Computed properties of TiIrAgGa (F-43m)

TiIrAgGa was built from TiIrCuGa (F-43m) by replacing Cu by Ag.

We optimised the atoms and lattice with plane-wave r2SCAN in our DFT code, keeping the symmetry. For comparison we relaxed it with PBEsol (our DFT code).

Computing times, on virtual CPUs of a shared AMD EPYC server
Method | k-points | One run
r2SCAN (our DFT code) | 11×11×11 | 33 s on 1 CPU
r2SCAN (VASP) | 11×11×11 | not given
PBEsol (our DFT code) | 11×11×11 | 20 s on 1 CPU
r2SCAN (GPAW) | 11×11×11 | not given
MS0 (VASP) | 11×11×11 | not given
HSE06 (our DFT code) | 9×9×9 | 41 s on 4 CPUs
RPA@r2SCAN (VASP) | n/a | not given
PBEsol+DMFT (w2dynamics) | 16×16×16 | not given
One run is the wall time to compute the 4-atom cell from scratch, at fixed geometry with those k-points, plus any analysis of its bands, orbitals and charges, which differs between methods. The RPA's time for a cell covers about twenty starts of its program, on the primitive cell and several k-meshes, which count as one run. DMFT's k-points and times are for primitive cells, which can have fewer atoms, and one run covers its bands and all the iterations of its loop.

A machine-learned potential finds that this structure, once disturbed, distorts and gains at least 6 meV per atom. The plasma energy is the unscreened one, from the bands' slopes on the Fermi surface, which was sampled on a fine grid of its own, and not on the k-mesh. It is not the plasmon's energy, which is shifted by transitions between bands. Among metals that have been measured, Drude fits to optical data mostly come within 10% of such values for simple and noble metals. They are up to about 40% lower for transition metals and their compounds, and lower still for strongly correlated ones. Spin-orbit coupling can matter with Ir: in tests on metals with 5d elements, it lowered the plasma energy by 5% typically and 17% at most. The product ρλ of resistivity and mean free path follows from the Fermi surface alone, which was sampled on a fine grid of its own, and not on the k-mesh. It assumes one mean free path λ for all electrons, and gives neither ρ nor λ by itself. The smaller it is, the less resistivity a thin film's or wire's surfaces add. As a guide to real films it is rough: among metals that have been measured, fits to resistivity against thickness match it for some, and are larger for most, at times tenfold. Spin-orbit coupling can matter with Ir: in tests on W and Pt, it raised ρλ by 10 to 25%.

Method | Formation energy (eV/atom) | Volume per atom (Å³) | Drude plasma energy (mean over directions), in eV | Resistivity times mean free path, ρλ (mean over directions), in 10⁻¹⁶ Ω m²
r2SCAN | −0.395 | 15.25 | 3.91 | 11.2
PBEsol | −0.373 | 15.01 | 3.80 | 11.1

It has no band gap in r2SCAN. It has none in HSE06 either. Dynamical mean-field theory (PBEsol+DMFT in w2dynamics; U = 3.7 eV and J = 0.57 eV on Ti d) describes the paramagnet at 600 K. Such results depend on U and J. The paramagnet is a Fermi liquid. It has a mass enhancement of 1.1 and no large unscreened d moment.

At 0 K, PBEsol finds no imaginary vibration at the zone centre, though the machine-learned potential MACE-MPA-0 finds it unstable against strain. The RPA's numerical error is about 5 meV per atom in a crystal with a clear gap and 15 in one without, or at times three times that, so it doesn't resolve smaller differences. In RPA@r2SCAN (VASP), at the r2SCAN geometry, this crystal's formation energy from the elements is −0.373 eV/atom.

Cubic, F-43m (No. 216), with a = 6.249 Å
Ti 4a (0, 0, 0)
Ag 4d (1/4, 1/4, 3/4)
Ga 4b (0, 0, 1/2)
Ir 4c (1/4, 1/4, 1/4)